Relaxed structures: Cr3Ge

Biaxial strain was applied to Cr3Ge in the (111) plane. Positive strain is tensile. The atoms and the rest of the lattice relaxed, so that the only stress is the imposed one.

Cr3Ge (Fm-3m), spin-polarized, relaxed in LDA (our DFT code) (doubtful):
{"group": "Fm-3m", "cell": {"a": 5.67}, "sites": [["Cr", "4a", 0, 0, 0], ["Cr", "8c", 0.25, 0.25, 0.25], ["Ge", "4b", 0, 0, 0.5]]}

Cr3Ge (Fm-3m), -1% biaxial strain in the (111) plane, spin-polarized, relaxed in PBEsol (VASP):
{"group": "R-3m", "cell": {"a": 4.029, "c": 10.04}, "sites": [["Cr", "3a", 0, 0, 0], ["Cr", "6c", 0, 0, 0.2507], ["Ge", "3b", 0, 0, 0.5]]}

Cr3Ge (Fm-3m), -1% biaxial strain in the (111) plane, spin-polarized, relaxed in LDA (our DFT code) (doubtful):
{"group": "R-3m", "cell": {"a": 3.969, "c": 9.911}, "sites": [["Cr", "3a", 0, 0, 0], ["Cr", "6c", 0, 0, 0.251], ["Ge", "3b", 0, 0, 0.5]]}

Cr3Ge (Fm-3m), -1% biaxial strain in the (111) plane, spin-polarized, relaxed in r2SCAN (our DFT code):
{"group": "R-3m", "cell": {"a": 4.167, "c": 10.394}, "sites": [["Cr", "3a", 0, 0, 0], ["Cr", "6c", 0, 0, 0.2504], ["Ge", "3b", 0, 0, 0.5]]}

Cr3Ge (Fm-3m), -0.5% biaxial strain in the (111) plane, spin-polarized, relaxed in PBEsol (VASP):
{"group": "R-3m", "cell": {"a": 4.049, "c": 10.004}, "sites": [["Cr", "3a", 0, 0, 0], ["Cr", "6c", 0, 0, 0.2503], ["Ge", "3b", 0, 0, 0.5]]}

Cr3Ge (Fm-3m), -0.5% biaxial strain in the (111) plane, spin-polarized, relaxed in LDA (our DFT code) (doubtful):
{"group": "R-3m", "cell": {"a": 3.989, "c": 9.865}, "sites": [["Cr", "3a", 0, 0, 0], ["Cr", "6c", 0, 0, 0.2505], ["Ge", "3b", 0, 0, 0.5]]}

Cr3Ge (Fm-3m), -0.5% biaxial strain in the (111) plane, spin-polarized, relaxed in r2SCAN (our DFT code):
{"group": "R-3m", "cell": {"a": 4.188, "c": 10.349}, "sites": [["Cr", "3a", 0, 0, 0], ["Cr", "6c", 0, 0, 0.2502], ["Ge", "3b", 0, 0, 0.5]]}

Cr3Ge (Fm-3m), +0.5% biaxial strain in the (111) plane, spin-polarized, relaxed in PBEsol (VASP):
{"group": "R-3m", "cell": {"a": 4.09, "c": 9.935}, "sites": [["Cr", "3a", 0, 0, 0], ["Cr", "6c", 0, 0, 0.2496], ["Ge", "3b", 0, 0, 0.5]]}

Cr3Ge (Fm-3m), +0.5% biaxial strain in the (111) plane, spin-polarized, relaxed in LDA (our DFT code) (doubtful):
{"group": "R-3m", "cell": {"a": 4.029, "c": 9.778}, "sites": [["Cr", "3a", 0, 0, 0], ["Cr", "6c", 0, 0, 0.2495], ["Ge", "3b", 0, 0, 0.5]]}

Cr3Ge (Fm-3m), +0.5% biaxial strain in the (111) plane, spin-polarized, relaxed in r2SCAN (our DFT code):
{"group": "R-3m", "cell": {"a": 4.23, "c": 10.277}, "sites": [["Cr", "3a", 0, 0, 0], ["Cr", "6c", 0, 0, 0.2498], ["Ge", "3b", 0, 0, 0.5]]}

Cr3Ge (Fm-3m), +1% biaxial strain in the (111) plane, spin-polarized, relaxed in PBEsol (VASP):
{"group": "R-3m", "cell": {"a": 4.11, "c": 9.903}, "sites": [["Cr", "3a", 0, 0, 0], ["Cr", "6c", 0, 0, 0.2493], ["Ge", "3b", 0, 0, 0.5]]}

Cr3Ge (Fm-3m), +1% biaxial strain in the (111) plane, spin-polarized, relaxed in LDA (our DFT code) (doubtful):
{"group": "R-3m", "cell": {"a": 4.049, "c": 9.736}, "sites": [["Cr", "3a", 0, 0, 0], ["Cr", "6c", 0, 0, 0.249], ["Ge", "3b", 0, 0, 0.5]]}

Cr3Ge (Fm-3m), +1% biaxial strain in the (111) plane, spin-polarized, relaxed in r2SCAN (our DFT code):
{"group": "R-3m", "cell": {"a": 4.251, "c": 10.247}, "sites": [["Cr", "3a", 0, 0, 0], ["Cr", "6c", 0, 0, 0.2497], ["Ge", "3b", 0, 0, 0.5]]}

Cr3Ge (Fm-3m), +1% biaxial strain in the (111) plane, other dimensions held, spin-polarized, relaxed in PBEsol (VASP):
{"group": "R-3m", "cell": {"a": 4.11, "c": 9.969}, "sites": [["Cr", "3a", 0, 0, 0], ["Cr", "6c", 0, 0, 0.2496], ["Ge", "3b", 0, 0, 0.5]]}

Cr3Ge (Fm-3m), +1% biaxial strain in the (111) plane, other dimensions held, spin-polarized, relaxed in LDA (our DFT code) (doubtful):
{"group": "R-3m", "cell": {"a": 4.049, "c": 9.82}, "sites": [["Cr", "3a", 0, 0, 0], ["Cr", "6c", 0, 0, 0.2495], ["Ge", "3b", 0, 0, 0.5]]}

Cr3Ge (Fm-3m), +1% biaxial strain in the (111) plane, other dimensions held, spin-polarized, relaxed in r2SCAN (our DFT code):
{"group": "R-3m", "cell": {"a": 4.251, "c": 10.31}, "sites": [["Cr", "3a", 0, 0, 0], ["Cr", "6c", 0, 0, 0.2498], ["Ge", "3b", 0, 0, 0.5]]}
